Crystal record: Zn2CoNi (C2/m)

This crystal was built from Ir2CoNi (C2/m) by replacing Ir by Zn.

r2SCAN: meta-GGA DFT, gave the structure
PBEsol: plane-wave DFT, relaxed for itself
SevenNet-l3i5: machine-learned potential, relaxed for itself

Computing times, on virtual CPUs of a shared AMD EPYC server
Method | k-points | One run
r2SCAN | 16×16×9 | 2.3 min on 2 CPUs
PBEsol | 16×16×9 | 2.5 min on 1 CPU
r2SCAN (second run) | 16×16×9 | 2.5 min on 4 CPUs
SevenNet-l3i5 | n/a | under 1 s on 1 CPU
PBEsol+DMFT (w2dynamics) | 14×14×8 | not given
One run is the wall time to compute the 4-atom cell from scratch, at fixed geometry with those k-points, plus any analysis of its bands, orbitals and charges, which differs between methods. DMFT's k-points and times are for primitive cells, which can have fewer atoms, and one run covers its bands and all the iterations of its loop.

r2SCAN tends to overstate a metal's moments. The density of states is a broadened average over interpolated bands, and can be 20% or more from the value at the Fermi level itself. Bulk Zn2CoNi was computed with parallel spins. At its relaxed geometry under PBEsol, one antiparallel start ends about 15 meV per magnetic atom higher, and no other order was tried. That test may not hold for r2SCAN, which finds much larger moments.

data_Zn2CoNi
_symmetry_space_group_name_H-M 'C2/m'
_symmetry_Int_Tables_number 12
_cell_length_a 8.252
_cell_length_b 2.539
_cell_length_c 4.59
_cell_angle_alpha 90
_cell_angle_beta 98.37
_cell_angle_gamma 90
loop_
_atom_site_label
_atom_site_fract_x
_atom_site_fract_y
_atom_site_fract_z
Co1 0 0 0
Ni1 0 0.5 0.5
Zn1 0.2478 0 0.7475

Property | r2SCAN | PBEsol | SevenNet-l3i5
Formation energy (eV/atom) | −0.028 | −0.047 | −0.062
Spin moment per atom (μB) | 0.49 | 0.35 | n/a
Volume per atom (Å³) | 11.90 | 11.61 | 12.25
Bulk modulus (GPa) | n/a | 164 | 126
Density of states at E_F (states/eV per atom) | 0.54 | 0.73 | n/a
Shear modulus (GPa) | n/a | 60 | 45

It has no band gap in r2SCAN, and the states at the Fermi level are mainly Co d and Ni d. Dynamical mean-field theory (PBEsol+DMFT in w2dynamics; U = 7.3 eV and J = 0.88 eV on Co d; U = 8.5 eV and J = 0.93 eV on Ni d) describes the paramagnet at 600 K. Such results depend on U and J. The paramagnet is a Fermi liquid. It has a mass enhancement of 2.1 and no large unscreened d moment.

At 0 K, r2SCAN finds no imaginary vibration at the zone centre.